Relaxed structures: Ba2NbO4

Films of Ba2NbO4 with (001) faces were cut to different thicknesses. Each has the bulk's composition, and bare surfaces. Indices refer to the conventional cell of the ordered crystal (I4/mmm). The in-plane lattice was held at the bulk's, and all atoms relaxed.

Ba2NbO4 (I4/mmm), relaxed in PBEsol (Quantum ESPRESSO):
{"group": "I4/mmm", "cell": {"a": 4.086, "c": 13.27}, "sites": [["Ba", "4e", 0, 0, 0.3543], ["Nb", "2a", 0, 0, 0], ["O", "4c", 0, 0.5, 0], ["O", "4e", 0, 0, 0.1538]]}

The (001) surface of Ba2NbO4 (I4/mmm), 6.6 Å film, relaxed in r2SCAN (VASP):
7
Lattice="4.1066 0 0 0 4.1066 0 0 0 17.0809" pbc="T T F"
Ba 0 0 6.552
O 2.053 2.053 6.573
O 2.053 0 8.54
O 0 2.053 8.54
Nb 2.053 2.053 8.54
Ba 0 0 10.529
O 2.053 2.053 10.508

The (001) surface of Ba2NbO4 (I4/mmm), 6.6 Å film, relaxed in PBEsol (Quantum ESPRESSO):
7
Lattice="4.0861 0 0 0 4.0861 0 0 0 17.0809" pbc="T T F"
Ba 0 0 6.591
O 2.043 2.043 6.566
O 2.043 0 8.54
O 0 2.043 8.54
Nb 2.043 2.043 8.54
Ba 0 0 10.49
O 2.043 2.043 10.515

The (001) surface of Ba2NbO4 (I4/mmm), 13.2 Å film, relaxed in r2SCAN (VASP):
14
Lattice="4.1066 0 0 0 4.1066 0 0 0 23.685" pbc="T T F"
Ba 0 0 6.518
O 2.053 2.053 6.525
O 2.053 0 8.492
O 0 2.053 8.492
Nb 2.053 2.053 8.488
Ba 0 0 10.443
O 2.053 2.053 10.545
O 0 0 13.14
Ba 2.053 2.053 13.242
Nb 0 0 15.197
O 2.053 0 15.192
O 0 2.053 15.192
O 0 0 17.16
Ba 2.053 2.053 17.167

The (001) surface of Ba2NbO4 (I4/mmm), 13.2 Å film, relaxed in PBEsol (Quantum ESPRESSO):
14
Lattice="4.0861 0 0 0 4.0861 0 0 0 23.685" pbc="T T F"
O 2.043 2.043 6.534
Ba 0 0 6.585
O 2.043 0 8.511
O 0 2.043 8.511
Nb 2.043 2.043 8.511
Ba 0 0 10.459
O 2.043 2.043 10.562
O 0 0 13.123
Ba 2.043 2.043 13.226
Nb 0 0 15.173
O 2.043 0 15.174
O 0 2.043 15.174
Ba 2.043 2.043 17.1
O 0 0 17.151

The (001) surface of Ba2NbO4 (I4/mmm), 19.8 Å film, relaxed in r2SCAN (VASP):
21
Lattice="4.1066 0 0 0 4.1066 0 0 0 30.289" pbc="T T F"
Ba 0 0 6.481
O 2.053 2.053 6.491
Nb 2.053 2.053 8.45
O 2.053 0 8.45
O 0 2.053 8.45
Ba 0 0 10.411
O 2.053 2.053 10.493
O 0 0 13.078
Ba 2.053 2.053 13.201
Nb 0 0 15.144
O 2.053 0 15.144
O 0 2.053 15.144
Ba 2.053 2.053 17.088
O 0 0 17.211
O 2.053 2.053 19.796
Ba 0 0 19.878
O 2.053 0 21.839
O 0 2.053 21.839
Nb 2.053 2.053 21.839
Ba 0 0 23.808
O 2.053 2.053 23.798

The (001) surface of Ba2NbO4 (I4/mmm), 19.8 Å film, relaxed in PBEsol (Quantum ESPRESSO):
21
Lattice="4.0861 0 0 0 4.0861 0 0 0 30.289" pbc="T T F"
O 2.043 2.043 6.514
Ba 0 0 6.562
O 2.043 0 8.486
O 0 2.043 8.486
Nb 2.043 2.043 8.488
Ba 0 0 10.442
O 2.043 2.043 10.529
O 0 0 13.088
Ba 2.043 2.043 13.209
Nb 0 0 15.144
O 2.043 0 15.144
O 0 2.043 15.144
Ba 2.043 2.043 17.08
O 0 0 17.201
Ba 0 0 19.847
O 2.043 2.043 19.76
O 2.043 0 21.803
O 0 2.043 21.803
Nb 2.043 2.043 21.801
Ba 0 0 23.727
O 2.043 2.043 23.775
